Relaxed structures: Sc3Ni8In

The amount of Lu in Sc3Ni8In was varied, by putting it in place of one Sc atom (next to 1 In, 12 Ni and 3 Sc) in cells of 36 and 24 atoms. In each cell the atoms and the lattice relaxed.

Sc3Ni8In (P3m1), relaxed in HSEsol:
{"group": "P3m1", "cell": {"a": 4.799, "c": 7.839}, "sites": [["In", "1a", 0, 0, 0.1107], ["Ni", "1c", "2/3", "1/3", 0.0561], ["Ni", "1c", "2/3", "1/3", 0.5614], ["Ni", "3d", 0.0008, 0.5004, 0.3086], ["Ni", "3d", 0.3305, 0.1652, 0.8043], ["Sc", "1a", 0, 0, 0.4741], ["Sc", "1b", "1/3", "2/3", 0.0029], ["Sc", "1b", "1/3", "2/3", 0.6224]]}

Sc3Ni8In (P3m1), relaxed in HSE06:
{"group": "P3m1", "cell": {"a": 4.852, "c": 7.926}, "sites": [["In", "1a", 0, 0, 0.1106], ["Ni", "1c", "2/3", "1/3", 0.056], ["Ni", "1c", "2/3", "1/3", 0.5615], ["Ni", "3d", 0.0008, 0.5004, 0.3089], ["Ni", "3d", 0.3304, 0.1652, 0.8041], ["Sc", "1a", 0, 0, 0.474], ["Sc", "1b", "1/3", "2/3", 0.0034], ["Sc", "1b", "1/3", "2/3", 0.6223]]}

Lu substituting for Sc (next to 1 In, 12 Ni and 3 Sc) in Sc3Ni8In (P3m1), 11.1% Lu, relaxed in r2SCAN:
{"group": "P31m", "cell": {"a": 8.408, "c": 7.927}, "sites": [["In", "1a", 0, 0, 0.8906], ["In", "2b", "1/3", "2/3", 0.8884], ["Lu", "1a", 0, 0, 0.5183], ["Ni", "3c", 0, 0.4993, 0.6913], ["Ni", "3c", 0, 0.6655, 0.4394], ["Ni", "3c", 0, 0.6657, 0.9438], ["Ni", "3c", 0, 0.834, 0.1948], ["Ni", "6d", 0.1675, 0.3356, 0.6929], ["Ni", "6d", 0.1682, 0.6668, 0.1955], ["Sc", "2b", "1/3", "2/3", 0.5234], ["Sc", "3c", 0, 0.3333, 0.9993], ["Sc", "3c", 0, 0.3375, 0.3774]]}

Lu substituting for Sc (next to 1 In, 12 Ni and 3 Sc) in Sc3Ni8In (P3m1), 11.1% Lu, relaxed in PBEsol:
{"group": "P31m", "cell": {"a": 8.367, "c": 7.883}, "sites": [["In", "1a", 0, 0, 0.8903], ["In", "2b", "1/3", "2/3", 0.888], ["Lu", "1a", 0, 0, 0.5177], ["Ni", "3c", 0, 0.1658, 0.1948], ["Ni", "3c", 0, 0.3343, 0.9439], ["Ni", "3c", 0, 0.3345, 0.4398], ["Ni", "3c", 0, 0.501, 0.6912], ["Ni", "6d", 0.1671, 0.8316, 0.6927], ["Ni", "6d", 0.1684, 0.5015, 0.1957], ["Sc", "2b", "1/3", "2/3", 0.5228], ["Sc", "3c", 0, 0.6625, 0.3774], ["Sc", "3c", 0, 0.6667, 0.9998]]}

Lu substituting for Sc (next to 1 In, 12 Ni and 3 Sc) in Sc3Ni8In (P3m1), 11.1% Lu, relaxed in r2SCAN+rVV10:
{"group": "P31m", "cell": {"a": 8.378, "c": 7.899}, "sites": [["In", "1a", 0, 0, 0.1097], ["In", "2b", "1/3", "2/3", 0.1119], ["Lu", "1a", 0, 0, 0.4819], ["Ni", "3c", 0, 0.4993, 0.3086], ["Ni", "3c", 0, 0.6655, 0.5605], ["Ni", "3c", 0, 0.6657, 0.0562], ["Ni", "3c", 0, 0.834, 0.8053], ["Ni", "6d", 0.1674, 0.3355, 0.307], ["Ni", "6d", 0.1682, 0.6669, 0.8046], ["Sc", "2b", "1/3", "2/3", 0.4771], ["Sc", "3c", 0, 0.3333, 0.0003], ["Sc", "3c", 0, 0.3374, 0.6225]]}

Lu substituting for Sc (next to 1 In, 12 Ni and 3 Sc) in Sc3Ni8In (P3m1), 11.1% Lu, relaxed in HSE06:
{"group": "P31m", "cell": {"a": 8.422, "c": 7.951}, "sites": [["In", "1a", 0, 0, 0.8923], ["In", "2b", "1/3", "2/3", 0.8909], ["Lu", "1a", 0, 0, 0.5206], ["Ni", "3c", 0, 0.166, 0.1948], ["Ni", "3c", 0, 0.3345, 0.4384], ["Ni", "3c", 0, 0.3347, 0.9441], ["Ni", "3c", 0, 0.5006, 0.6907], ["Ni", "6d", 0.1679, 0.8318, 0.6931], ["Ni", "6d", 0.1682, 0.5013, 0.1956], ["Sc", "2b", "1/3", "2/3", 0.5279], ["Sc", "3c", 0, 0.6609, 0.3757], ["Sc", "3c", 0, 0.6669, 0.9956]]}

Lu substituting for Sc (next to 1 In, 12 Ni and 3 Sc) in Sc3Ni8In (P3m1), 16.7% Lu, relaxed in r2SCAN:
24
Lattice="4.8595 0 0 -2.4298 -4.2085 0 0 0 -15.8661" pbc="T T T"
Sc 0 0 -15.853
Ni 1.225 -2.099 -14.298
Ni 3.635 -2.099 -14.298
Ni 2.43 -0.011 -14.298
Sc 0 0 -12.853
Ni 0 -2.806 -12.376
Sc 2.43 -1.403 -11.725
Ni -1.218 -3.509 -10.388
Ni 1.218 -3.509 -10.388
Ni 0 -1.399 -10.388
In 2.43 -1.403 -8.834
Ni 0 -2.806 -8.396
Sc 0 0 -7.962
Ni 1.221 -2.1 -6.406
Ni 3.638 -2.1 -6.406
Ni 2.43 -0.008 -6.406
Sc 0 0 -4.974
Ni 0 -2.806 -4.452
Lu 2.43 -1.403 -3.806
Ni -1.217 -3.508 -2.418
Ni 1.217 -3.508 -2.418
Ni 0 -1.4 -2.418
In 2.43 -1.403 -0.848
Ni 0 -2.806 -0.426

Lu substituting for Sc (next to 1 In, 12 Ni and 3 Sc) in Sc3Ni8In (P3m1), 16.7% Lu, relaxed in PBEsol:
24
Lattice="4.8361 0 0 -2.4181 -4.1882 0 0 0 -15.7798" pbc="T T T"
Sc 0 0 -15.763
Ni 1.22 -2.088 -14.22
Ni 3.616 -2.088 -14.22
Ni 2.418 -0.013 -14.22
Sc 0 0 -12.784
Ni 0 -2.792 -12.306
Sc 2.418 -1.396 -11.665
Ni -1.215 -3.493 -10.332
Ni 1.215 -3.493 -10.332
Ni 0 -1.39 -10.332
In 2.418 -1.396 -8.789
Ni 0 -2.792 -8.349
Sc 0 0 -7.914
Ni 1.217 -2.089 -6.37
Ni 3.619 -2.089 -6.37
Ni 2.418 -0.009 -6.37
Sc 0 0 -4.946
Ni 0 -2.792 -4.424
Lu 2.418 -1.396 -3.79
Ni -1.214 -3.493 -2.406
Ni 1.214 -3.493 -2.406
Ni 0 -1.39 -2.406
In 2.418 -1.396 -0.846
Ni 0 -2.792 -0.423

Lu substituting for Sc (next to 1 In, 12 Ni and 3 Sc) in Sc3Ni8In (P3m1), 16.7% Lu, relaxed in r2SCAN+rVV10:
24
Lattice="4.8422 0 0 -2.4211 -4.1934 0 0 0 -15.8099" pbc="T T T"
Sc 0 0 -15.795
Ni 1.22 -2.091 -14.249
Ni 3.622 -2.091 -14.249
Ni 2.421 -0.011 -14.249
Sc 0 0 -12.808
Ni 0 -2.796 -12.332
Sc 2.421 -1.398 -11.686
Ni -1.214 -3.496 -10.35
Ni 1.214 -3.496 -10.35
Ni 0 -1.394 -10.35
In 2.421 -1.398 -8.804
Ni 0 -2.796 -8.366
Sc 0 0 -7.929
Ni 1.217 -2.093 -6.383
Ni 3.625 -2.093 -6.383
Ni 2.421 -0.008 -6.383
Sc 0 0 -4.954
Ni 0 -2.796 -4.435
Lu 2.421 -1.398 -3.795
Ni -1.213 -3.496 -2.409
Ni 1.213 -3.496 -2.409
Ni 0 -1.394 -2.409
In 2.421 -1.398 -0.848
Ni 0 -2.796 -0.426

Lu substituting for Sc (next to 1 In, 12 Ni and 3 Sc) in Sc3Ni8In (P3m1), 16.7% Lu, relaxed in HSEsol:
24
Lattice="4.8157 0 0 -2.4079 -4.1705 0 0 0 -15.7361" pbc="T T T"
Ni 1.214 -2.079 -14.18
Ni 3.602 -2.079 -14.18
Ni 2.408 -0.012 -14.18
Sc 0 0 -12.756
Ni 0 -2.78 -12.283
Sc 2.408 -1.39 -11.6
Ni -1.206 -3.477 -10.305
Ni 1.206 -3.477 -10.305
Ni 0 -1.387 -10.305
In 2.408 -1.39 -8.748
Ni 0 -2.78 -8.328
Sc 0 0 -7.929
Ni 1.21 -2.082 -6.355
Ni 3.606 -2.082 -6.355
Ni 2.408 -0.007 -6.355
Sc 0 0 -4.958
Ni 0 -2.78 -4.42
Lu 2.408 -1.39 -3.749
Ni -1.206 -3.477 -2.392
Ni 1.206 -3.477 -2.392
Ni 0 -1.387 -2.392
In 2.408 -1.39 -0.823
Ni 0 -2.78 -0.42
Sc 0 0 -0.008

Lu substituting for Sc (next to 1 In, 12 Ni and 3 Sc) in Sc3Ni8In (P3m1), 16.7% Lu, relaxed in HSE06:
24
Lattice="4.8696 0 0 -2.4348 -4.2172 0 0 0 -15.9104" pbc="T T T"
Ni 1.228 -2.103 -14.335
Ni 3.642 -2.103 -14.335
Ni 2.435 -0.012 -14.335
Sc 0 0 -12.895
Ni 0 -2.811 -12.42
Sc 2.435 -1.406 -11.727
Ni -1.22 -3.516 -10.421
Ni 1.22 -3.516 -10.421
Ni 0 -1.403 -10.421
In 2.435 -1.406 -8.844
Ni 0 -2.811 -8.42
Sc 0 0 -8.024
Ni 1.223 -2.105 -6.424
Ni 3.646 -2.105 -6.424
Ni 2.435 -0.007 -6.424
Sc 0 0 -5.016
Ni 0 -2.811 -4.469
Lu 2.435 -1.406 -3.788
Ni -1.22 -3.516 -2.418
Ni 1.22 -3.516 -2.418
Ni 0 -1.403 -2.418
In 2.435 -1.406 -0.829
Ni 0 -2.811 -0.422
Sc 0 0 -0.011
